Relaxed structures: Ta5V2C7

The amount of N in Ta5V2C7 was varied, by putting it in place of one C atom (site 3 of 4) in cells of 42 and 14 atoms. In each cell the atoms and the lattice relaxed.

Ta5V2C7 (R-3m), relaxed in HSEsol:
{"group": "R-3m", "cell": {"a": 3.082, "c": 52.186}, "sites": [["C", "3b", 0, 0, 0.5], ["C", "6c", 0, 0, 0.0679], ["C", "6c", 0, 0, 0.2162], ["C", "6c", 0, 0, 0.3576], ["Ta", "3a", 0, 0, 0], ["Ta", "6c", 0, 0, 0.1424], ["Ta", "6c", 0, 0, 0.4252], ["V", "6c", 0, 0, 0.2867]]}

N substituting for C (site 3 of 4) in Ta5V2C7 (R-3m), 4.76% N, relaxed in r2SCAN:
42
Lattice="-0.0007 5.3866 -0.0003 4.6638 2.6927 -0.0007 -1.5527 -0.8965 -17.643" pbc="T T T"
Ta 3.11 1.796 -17.548
C 1.557 0.899 -16.354
C -0.001 3.593 -16.353
C 3.11 3.59 -16.353
V 0.167 0.096 -15.216
V 1.389 2.79 -15.22
V 3.11 5.195 -15.22
C 0.002 1.796 -14.015
C 1.555 4.49 -14.015
N 3.113 1.797 -13.888
Ta 1.538 0.888 -12.723
Ta 0.021 3.579 -12.723
Ta 3.109 3.615 -12.724
C -0.001 -0.001 -11.43
C 1.56 2.692 -11.431
C 3.111 5.391 -11.431
Ta 0.001 1.798 -10.099
Ta 3.11 1.796 -10.129
Ta 1.557 4.489 -10.1
C 1.555 0.898 -8.818
C 0 3.593 -8.817
C 3.111 3.59 -8.818
Ta -0.001 -0.001 -7.53
Ta 1.559 2.692 -7.534
Ta 3.11 5.391 -7.534
C 0 1.796 -6.212
C 3.111 1.796 -6.208
C 1.554 4.489 -6.213
Ta 1.559 0.9 -4.893
Ta -0.001 3.587 -4.894
Ta 3.105 3.592 -4.894
C 0 0 -3.633
C 1.555 2.693 -3.63
C 3.109 5.387 -3.63
V 0.001 1.766 -2.483
V 3.137 1.811 -2.475
V 1.529 4.505 -2.483
C 1.545 0.892 -1.286
C -0.002 3.602 -1.285
C 3.118 3.584 -1.286
Ta 1.551 2.693 -0.087
Ta 3.107 5.384 -0.087

N substituting for C (site 3 of 4) in Ta5V2C7 (R-3m), 4.76% N, relaxed in PBEsol:
42
Lattice="-0.0009 5.3531 -0.0003 4.6347 2.6758 -0.0007 -1.543 -0.8909 -17.5213" pbc="T T T"
Ta 3.092 1.785 -17.464
C 1.548 0.894 -16.236
C 0 3.571 -16.234
C 3.092 3.568 -16.235
V 0.106 0.061 -15.095
V 1.444 2.737 -15.096
V 3.091 5.235 -15.096
C 0.002 1.785 -13.93
N 3.091 1.785 -13.875
C 1.546 4.462 -13.93
Ta 1.53 0.883 -12.651
Ta 0.016 3.56 -12.653
Ta 3.09 3.587 -12.654
C -0.001 -0.001 -11.363
C 1.548 2.676 -11.363
C 3.091 5.356 -11.364
Ta 3.091 1.785 -10.06
Ta 0 1.786 -10.044
Ta 1.546 4.461 -10.045
C 1.546 0.893 -8.762
C -0.001 3.57 -8.762
C 3.091 3.567 -8.762
Ta 0 0 -7.477
Ta 1.547 2.676 -7.479
Ta 3.09 5.355 -7.479
C 0 1.784 -6.165
C 3.091 1.785 -6.162
C 1.544 4.461 -6.165
Ta 1.546 0.893 -4.855
Ta 0 3.566 -4.854
Ta 3.088 3.57 -4.854
C -0.001 0 -3.586
C 1.546 2.676 -3.586
C 3.09 5.354 -3.586
V 0.003 1.768 -2.455
V 3.102 1.791 -2.453
V 1.531 4.472 -2.455
C 1.539 0.888 -1.278
C -0.001 3.575 -1.278
C 3.095 3.565 -1.278
Ta 1.544 2.677 -0.043
Ta 3.089 5.352 -0.043

N substituting for C (site 3 of 4) in Ta5V2C7 (R-3m), 4.76% N, relaxed in HSE06:
42
Lattice="-0.0004 5.3659 -0.0005 4.6465 2.6826 -0.001 -1.546 -0.8926 -17.5642" pbc="T T T"
Ta 3.098 1.789 -17.458
C 1.545 0.892 -16.278
C 0.006 3.576 -16.276
C 3.099 3.583 -16.276
V 1.362 2.792 -15.153
V 3.099 5.15 -15.154
V 0.191 0.11 -15.15
C 0.002 1.788 -13.966
C 1.55 4.474 -13.967
N 3.104 1.792 -13.831
Ta 1.532 0.885 -12.675
Ta 0.023 3.563 -12.675
Ta 3.097 3.604 -12.676
C -0.001 -0.001 -11.382
C 1.556 2.683 -11.385
C 3.101 5.372 -11.385
Ta 3.098 1.788 -10.083
Ta 0.003 1.794 -10.049
Ta 1.555 4.471 -10.049
C 1.55 0.895 -8.776
C 0.001 3.581 -8.776
C 3.101 3.576 -8.777
Ta -0.002 -0.001 -7.495
Ta 1.555 2.681 -7.498
Ta 3.099 5.372 -7.499
C 0 1.789 -6.176
C 3.1 1.79 -6.172
C 1.549 4.471 -6.177
Ta 1.555 0.898 -4.862
Ta -0.003 3.575 -4.863
Ta 3.094 3.576 -4.864
C 0 0 -3.606
C 1.549 2.684 -3.595
C 3.099 5.365 -3.595
V 0.001 1.746 -2.47
V 3.14 1.813 -2.452
V 1.513 4.494 -2.471
C 1.534 0.886 -1.291
C -0.003 3.594 -1.291
C 3.111 3.566 -1.291
Ta 1.542 2.682 -0.114
Ta 3.094 5.361 -0.115

N substituting for C (site 3 of 4) in Ta5V2C7 (R-3m), 14.3% N, relaxed in r2SCAN:
14
Lattice="1.5508 2.6861 0 -1.5508 2.6861 0 0 -1.7907 17.6307" pbc="T T T"
Ta 0 0 0.019
C 0 1.791 1.307
V 0 3.581 2.394
N 0 0 3.676
Ta 0 1.791 4.935
C 0 3.581 6.19
Ta 0 0 7.49
C 0 1.791 8.805
Ta 0 3.581 10.104
C 0 0 11.419
Ta 0 1.791 12.737
C 0 3.581 14.011
V 0 0 15.154
C 0 1.791 16.357

N substituting for C (site 3 of 4) in Ta5V2C7 (R-3m), 14.3% N, relaxed in PBEsol:
14
Lattice="1.5429 2.6723 0 -1.5429 2.6723 0 0 -1.7815 17.506" pbc="T T T"
Ta 0 0 0.018
C 0 1.782 1.303
V 0 3.563 2.398
N 0 0 3.621
Ta 0 1.782 4.88
C 0 3.563 6.138
Ta 0 0 7.436
C 0 1.782 8.74
Ta 0 3.563 10.035
C 0 0 11.344
Ta 0 1.782 12.652
C 0 3.563 13.928
V 0 0 15.059
C 0 1.782 16.237

N substituting for C (site 3 of 4) in Ta5V2C7 (R-3m), 14.3% N, relaxed in HSEsol:
14
Lattice="1.5359 2.6602 0 -1.5359 2.6602 0 0 -1.7735 17.439" pbc="T T T"
Ta 0 0 0.021
C 0 1.773 1.301
V 0 3.547 2.384
N 0 0 3.598
Ta 0 1.773 4.86
C 0 3.547 6.109
Ta 0 0 7.404
C 0 1.773 8.707
Ta 0 3.547 9.998
C 0 0 11.305
Ta 0 1.773 12.612
C 0 3.547 13.884
V 0 0 14.998
C 0 1.773 16.172

N substituting for C (site 3 of 4) in Ta5V2C7 (R-3m), 14.3% N, relaxed in HSE06:
14
Lattice="1.5442 2.6747 0 -1.5442 2.6747 0 0 -1.7831 17.5388" pbc="T T T"
Ta 0 0 0.021
C 0 1.783 1.304
V 0 3.566 2.387
N 0 0 3.632
Ta 0 1.783 4.897
C 0 3.566 6.148
Ta 0 0 7.449
C 0 1.783 8.759
Ta 0 3.566 10.054
C 0 0 11.368
Ta 0 1.783 12.682
C 0 3.566 13.957
V 0 0 15.079
C 0 1.783 16.266
